Relaxed structures: ScIn2Al2N5

One point defect at a time was put into ScIn2Al2N5: Al vacancy (site 2 of 2); In-on-Al antisite (site 2 of 2). The perfect cell has 30 atoms. Its lattice was held, and the atoms relaxed.

ScIn2Al2N5 (Cm), relaxed in r2SCAN:
{"group": "Cm", "cell": {"a": 10.284, "b": 3.127, "c": 7.684, "beta": 119.73}, "sites": [["Al", "2a", 0.2044, 0, 0.8036], ["Al", "2a", 0.496, 0.5, 0.9961], ["In", "2a", 0.1011, 0.5, 0.4035], ["In", "2a", 0.2982, 0.5, 0.1913], ["N", "2a", 0.008, 0, 0.5224], ["N", "2a", 0.0987, 0.5, 0.8947], ["N", "2a", 0.1861, 0, 0.2784], ["N", "2a", 0.303, 0.5, 0.723], ["N", "2a", 0.3986, 0, 0.071], ["Sc", "2a", 0.4059, 0, 0.6162]]}

ScIn2Al2N5 (Cm), relaxed in PBEsol:
{"group": "Cm", "cell": {"a": 10.257, "b": 3.122, "c": 7.665, "beta": 119.6}, "sites": [["Al", "2a", 0.2037, 0, 0.8034], ["Al", "2a", 0.4973, 0.5, 0.9957], ["In", "2a", 0.1008, 0.5, 0.4039], ["In", "2a", 0.2989, 0.5, 0.1914], ["N", "2a", 0.0076, 0, 0.5236], ["N", "2a", 0.0982, 0.5, 0.8944], ["N", "2a", 0.1868, 0, 0.2791], ["N", "2a", 0.3031, 0.5, 0.7225], ["N", "2a", 0.399, 0, 0.0709], ["Sc", "2a", 0.4045, 0, 0.6151]]}

A neutral Al vacancy (site 2 of 2) in ScIn2Al2N5 (Cm), 30-atom cell, spin-polarized, relaxed in r2SCAN:
29
Lattice="5.1418 -4.6909 -0.0274 5.1418 4.6909 -0.0274 -3.7749 0 6.693" pbc="T T T"
Al 5.182 -1.523 0.014
Al 0.04 -0.041 0.042
Al 5.157 1.564 0.007
N 3.845 -0.174 0.619
N 3.845 3.301 0.619
N 3.684 -3.127 0.723
Al 2.308 -1.526 1.287
Al 7.45 -0.037 1.259
N 6.045 -1.44 1.847
N 6.083 1.564 1.795
N 0.903 -0.123 1.875
Sc 4.752 -3.127 2.489
Sc 4.584 0.033 2.532
Sc 4.584 3.094 2.532
N 8.404 0.008 3.15
N 3.263 -1.572 3.177
N 3.352 1.564 3.424
In 1.826 -3.127 3.873
In 1.855 0.017 3.919
In 1.855 3.111 3.919
N 0.54 -1.552 4.794
N 5.682 -0.012 4.766
N 0.491 1.564 4.831
In 4.144 -1.586 5.429
In 4.202 1.564 5.424
In -0.998 0.022 5.457
N 2.513 -3.127 6.066
N 2.698 -0.007 6.181
N 2.698 3.134 6.181

A neutral Al vacancy (site 2 of 2) in ScIn2Al2N5 (Cm), 30-atom cell, spin-polarized, relaxed in PBEsol (doubtful):
29
Lattice="5.1286 -4.6823 -0.0216 5.1286 4.6823 -0.0216 -3.7576 0 6.681" pbc="T T T"
Al 5.156 -1.555 0.027
Al 0.028 -0.005 0.048
Al 5.101 1.561 0.031
N 3.852 -0.148 0.625
N 3.852 3.27 0.625
N 3.748 -3.122 0.698
Al 2.296 -1.504 1.307
Al 7.424 -0.057 1.285
N 6.092 1.561 1.801
N 6.027 -1.439 1.861
N 0.898 -0.122 1.883
Sc 4.767 -3.122 2.502
Sc 4.588 0.028 2.559
Sc 4.588 3.094 2.559
N 3.258 -1.568 3.143
N 8.387 0.007 3.122
N 3.355 1.561 3.42
In 1.827 -3.122 3.886
In 1.859 0.017 3.916
In 1.859 3.104 3.916
N 5.641 -0.034 4.748
N 0.512 -1.527 4.77
N 0.496 1.561 4.809
In 4.128 -1.594 5.441
In 4.181 1.561 5.428
In -1.001 0.034 5.463
N 2.526 -3.122 5.992
N 2.692 -0.009 6.191
N 2.692 3.13 6.191

A neutral In-on-Al antisite (site 2 of 2) in ScIn2Al2N5 (Cm), 30-atom cell, relaxed in r2SCAN:
30
Lattice="5.1418 -4.6909 -0.0274 5.1418 4.6909 -0.0274 -3.7749 0 6.693" pbc="T T T"
Al 5.133 -1.519 -0.007
Al 5.133 4.646 -0.007
N 3.784 -0.119 0.647
N 3.784 3.246 0.647
N 3.709 -3.127 0.701
Al 2.305 -1.595 1.298
Al 7.446 0.031 1.271
In 2.348 1.564 1.293
N 6.113 1.564 1.799
N 6.066 -1.486 1.853
N 0.925 -0.077 1.881
Sc 4.646 -3.127 2.541
Sc 4.677 -0.011 2.561
Sc 4.677 3.138 2.561
N 8.391 0.002 3.139
N 3.249 -1.566 3.166
N 3.32 1.564 3.321
In 1.832 -3.127 3.953
In 1.854 -0.006 3.994
In 1.854 3.134 3.994
N 0.493 -1.55 4.789
N 5.634 -0.014 4.761
N 0.503 1.564 4.83
In 4.154 -1.557 5.348
In -0.987 -0.007 5.376
In 4.195 1.564 5.389
N 2.592 -3.127 6.066
N 2.684 0 6.185
N 2.684 3.128 6.185
Al 1.46 1.564 6.663

A neutral In-on-Al antisite (site 2 of 2) in ScIn2Al2N5 (Cm), 30-atom cell, relaxed in PBEsol:
30
Lattice="5.1286 -4.6823 -0.0216 5.1286 4.6823 -0.0216 -3.7576 0 6.681" pbc="T T T"
Al 5.112 -1.527 -0.001
Al 5.194 1.561 -0.016
Al 5.112 4.648 -0.001
N 3.782 -0.107 0.65
N 3.782 3.229 0.65
N 3.716 -3.122 0.703
Al 2.301 -1.588 1.302
Al 7.43 0.028 1.281
In 2.342 1.561 1.296
N 6.098 1.561 1.806
N 6.051 -1.483 1.861
N 0.922 -0.078 1.883
Sc 4.648 -3.122 2.551
Sc 4.672 -0.009 2.57
Sc 4.672 3.131 2.57
N 8.38 0.002 3.134
N 3.251 -1.563 3.155
N 3.324 1.561 3.32
In 1.834 -3.122 3.942
In 1.858 -0.007 3.991
In 1.858 3.128 3.991
N 0.495 -1.547 4.78
N 5.623 -0.013 4.758
N 0.503 1.561 4.816
In 4.145 -1.553 5.345
In -0.984 -0.007 5.367
In 4.182 1.561 5.393
N 2.588 -3.122 6.06
N 2.683 -0.003 6.183
N 2.683 3.124 6.183
